Relaxed structures: AgCu5

Films of AgCu5 with (010) faces were cut to different thicknesses. Each has the bulk's composition, and bare surfaces. Indices refer to the conventional cell of the ordered crystal (Amm2). On the hexagonal axes of the simpler crystal in which Cu and Ag aren't told apart, (010) is of the type {11-20}. The in-plane lattice was held at the bulk's, and all atoms relaxed.

AgCu5 (Amm2), relaxed in PBEsol:
{"group": "Amm2", "cell": {"a": 4.223, "b": 2.606, "c": 13.418}, "sites": [["Ag", "2b", 0.5, 0, 0.5612], ["Cu", "2a", 0, 0, 0.339], ["Cu", "2a", 0, 0, 0.6778], ["Cu", "2a", 0, 0, 0.999], ["Cu", "2b", 0.5, 0, 0.2325], ["Cu", "2b", 0.5, 0, 0.888]]}

The (010) surface of AgCu5 (Amm2), 3.9 Å film, relaxed in r2SCAN:
18
Lattice="13.5158 0 0 0 4.2397 0 0 0 15.6308" pbc="T T F"
Ag 12.729 2.12 6.347
Cu 2.132 0 6.634
Cu 6.873 0 6.624
Cu 11.174 0 6.632
Cu 3.506 2.12 6.63
Cu 8.275 2.12 6.628
Cu 4.355 0 7.815
Cu 9.02 0 7.815
Cu 13.439 0 7.815
Cu 1.387 2.12 7.815
Ag 5.877 2.12 7.815
Cu 10.455 2.12 7.815
Cu 2.132 0 8.996
Cu 6.873 0 9.006
Cu 11.174 0 8.999
Cu 3.506 2.12 9
Cu 8.275 2.12 9.003
Ag 12.729 2.12 9.284

The (010) surface of AgCu5 (Amm2), 3.9 Å film, relaxed in PBEsol:
18
Lattice="13.4174 0 0 0 4.2226 0 0 0 15.6308" pbc="T T F"
Ag 12.637 2.111 6.37
Cu 2.117 0 6.635
Cu 6.804 0 6.627
Cu 11.092 0 6.634
Cu 3.493 2.111 6.632
Cu 8.212 2.111 6.63
Cu 4.334 0 7.815
Cu 8.947 0 7.815
Cu 13.34 0 7.815
Cu 1.382 2.111 7.815
Ag 5.84 2.111 7.815
Cu 10.38 2.111 7.815
Cu 2.117 0 8.996
Cu 6.804 0 9.004
Cu 11.092 0 8.997
Cu 3.493 2.111 8.999
Cu 8.212 2.111 9.001
Ag 12.637 2.111 9.261

The (010) surface of AgCu5 (Amm2), 5.3 Å film, relaxed in r2SCAN:
24
Lattice="13.5158 0 0 0 4.2397 0 0 0 16.9462" pbc="T T F"
Cu 7.034 0 6.45
Cu 8.405 2.12 6.505
Ag 12.836 2.12 6.541
Cu 3.299 2.12 6.687
Cu 1.948 0 6.79
Cu 11.296 0 6.837
Ag 5.843 2.12 7.28
Cu 4.298 0 7.612
Cu 9.053 0 7.725
Cu 10.493 2.12 7.836
Cu 13.399 0 8.084
Cu 1.367 2.12 8.063
Cu 6.641 0 8.863
Cu 8.125 2.12 8.883
Cu 3.735 2.12 9.11
Cu 2.296 0 9.222
Cu 11.056 0 9.334
Ag 12.601 2.12 9.666
Cu 4.538 0 10.109
Cu 8.706 0 10.156
Cu 10.057 2.12 10.259
Cu 1.647 2.12 10.441
Ag 6.078 2.12 10.405
Cu 0.276 0 10.497

The (010) surface of AgCu5 (Amm2), 5.3 Å film, relaxed in PBEsol:
24
Lattice="13.4174 0 0 0 4.2226 0 0 0 16.9462" pbc="T T F"
Cu 6.952 0 6.472
Cu 8.332 2.111 6.525
Ag 12.731 2.111 6.549
Cu 3.304 2.111 6.68
Cu 1.948 0 6.776
Cu 11.2 0 6.826
Ag 5.813 2.111 7.348
Cu 4.283 0 7.619
Cu 8.976 0 7.74
Cu 10.412 2.111 7.839
Cu 1.367 2.111 8.04
Cu 13.304 0 8.06
Cu 6.595 0 8.887
Cu 8.076 2.111 8.907
Cu 3.703 2.111 9.108
Cu 2.267 0 9.206
Cu 10.991 0 9.327
Ag 12.522 2.111 9.598
Cu 4.491 0 10.12
Cu 8.657 0 10.171
Cu 10.013 2.111 10.266
Cu 1.623 2.111 10.421
Ag 6.022 2.111 10.397
Cu 0.243 0 10.474

The (010) surface of AgCu5 (Amm2), 6.6 Å film, relaxed in r2SCAN:
30
Lattice="13.5158 0 0 0 4.2397 0 0 0 18.2617" pbc="T T F"
Ag 12.749 2.12 6.313
Cu 2.175 0 6.71
Cu 6.883 0 6.659
Cu 11.182 0 6.727
Cu 3.519 2.12 6.69
Cu 8.283 2.12 6.673
Ag 5.898 2.12 7.681
Cu 4.369 0 7.841
Cu 8.971 0 7.846
Cu 13.473 0 7.779
Cu 1.43 2.12 7.829
Cu 10.416 2.12 7.799
Cu 2.109 0 9.131
Cu 6.711 0 9.131
Cu 11.092 0 9.131
Cu 3.614 2.12 9.131
Cu 8.275 2.12 9.131
Ag 12.681 2.12 9.131
Cu 4.369 0 10.42
Cu 8.971 0 10.416
Cu 1.43 2.12 10.433
Cu 13.473 0 10.483
Cu 10.416 2.12 10.463
Ag 5.898 2.12 10.581
Cu 11.182 0 11.534
Cu 2.175 0 11.552
Cu 6.883 0 11.602
Cu 3.519 2.12 11.572
Cu 8.283 2.12 11.589
Ag 12.749 2.12 11.949

The (010) surface of AgCu5 (Amm2), 6.6 Å film, relaxed in PBEsol:
30
Lattice="13.4174 0 0 0 4.2226 0 0 0 18.2617" pbc="T T F"
Ag 12.652 2.111 6.343
Cu 2.156 0 6.712
Cu 6.817 0 6.662
Cu 11.096 0 6.727
Cu 3.504 2.111 6.694
Cu 8.221 2.111 6.676
Ag 5.862 2.111 7.699
Cu 4.344 0 7.841
Cu 13.371 0 7.789
Cu 1.422 2.111 7.835
Cu 10.344 2.111 7.807
Cu 8.902 0 7.852
Cu 2.102 0 9.131
Cu 6.656 0 9.131
Cu 11.02 0 9.131
Cu 3.595 2.111 9.131
Cu 8.209 2.111 9.131
Ag 12.593 2.111 9.131
Cu 4.344 0 10.421
Cu 8.902 0 10.409
Cu 1.422 2.111 10.427
Cu 13.371 0 10.472
Cu 10.344 2.111 10.454
Ag 5.862 2.111 10.563
Cu 11.096 0 11.535
Cu 2.156 0 11.55
Cu 6.817 0 11.599
Cu 3.504 2.111 11.568
Cu 8.221 2.111 11.586
Ag 12.652 2.111 11.918

The (010) surface of AgCu5 (Amm2), 7.9 Å film, relaxed in r2SCAN:
36
Lattice="13.5158 0 0 0 4.2397 0 0 0 19.5771" pbc="T T F"
Ag 12.756 2.12 6.395
Cu 6.992 0 6.586
Cu 3.437 2.12 6.659
Cu 8.354 2.12 6.668
Cu 2.114 0 6.755
Cu 11.227 0 6.828
Ag 5.877 2.12 7.468
Cu 4.358 0 7.772
Cu 9.022 0 7.864
Cu 13.458 0 7.893
Cu 1.4 2.12 7.889
Cu 10.453 2.12 7.869
Cu 6.706 0 9.016
Cu 3.601 2.12 9.089
Cu 8.274 2.12 9.108
Cu 2.095 0 9.195
Cu 11.099 0 9.277
Ag 12.686 2.12 9.253
Cu 4.341 0 10.3
Ag 5.928 2.12 10.324
Cu 8.853 0 10.382
Cu 1.516 2.12 10.469
Cu 10.359 2.12 10.488
Cu 13.463 0 10.561
Cu 2.264 0 11.713
Cu 6.7 0 11.684
Cu 3.695 2.12 11.708
Cu 8.158 2.12 11.688
Cu 11.116 0 11.805
Ag 12.635 2.12 12.109
Cu 4.469 0 12.749
Cu 8.872 0 12.822
Cu 1.596 2.12 12.909
Cu 10.195 2.12 12.918
Cu 0.234 0 12.991
Ag 5.998 2.12 13.182

The (010) surface of AgCu5 (Amm2), 7.9 Å film, relaxed in PBEsol:
36
Lattice="13.4174 0 0 0 4.2226 0 0 0 19.5771" pbc="T T F"
Ag 12.658 2.111 6.423
Cu 6.92 0 6.602
Cu 3.427 2.111 6.674
Cu 8.288 2.111 6.674
Cu 2.101 0 6.76
Cu 11.138 0 6.825
Ag 5.843 2.111 7.513
Cu 4.336 0 7.781
Cu 8.949 0 7.873
Cu 13.358 0 7.897
Cu 1.392 2.111 7.895
Cu 10.376 2.111 7.876
Cu 6.653 0 9.033
Cu 3.58 2.111 9.098
Cu 8.207 2.111 9.112
Cu 2.088 0 9.193
Ag 12.595 2.111 9.245
Cu 11.025 0 9.271
Cu 4.317 0 10.306
Ag 5.886 2.111 10.332
Cu 8.797 0 10.384
Cu 13.362 0 10.544
Cu 1.498 2.111 10.465
Cu 10.289 2.111 10.479
Cu 2.24 0 11.704
Cu 6.649 0 11.68
Cu 3.667 2.111 11.701
Cu 8.101 2.111 11.682
Cu 11.044 0 11.796
Ag 12.552 2.111 12.064
Cu 4.429 0 12.752
Cu 8.81 0 12.817
Cu 1.579 2.111 12.903
Cu 10.136 2.111 12.903
Cu 0.211 0 12.975
Ag 5.949 2.111 13.154
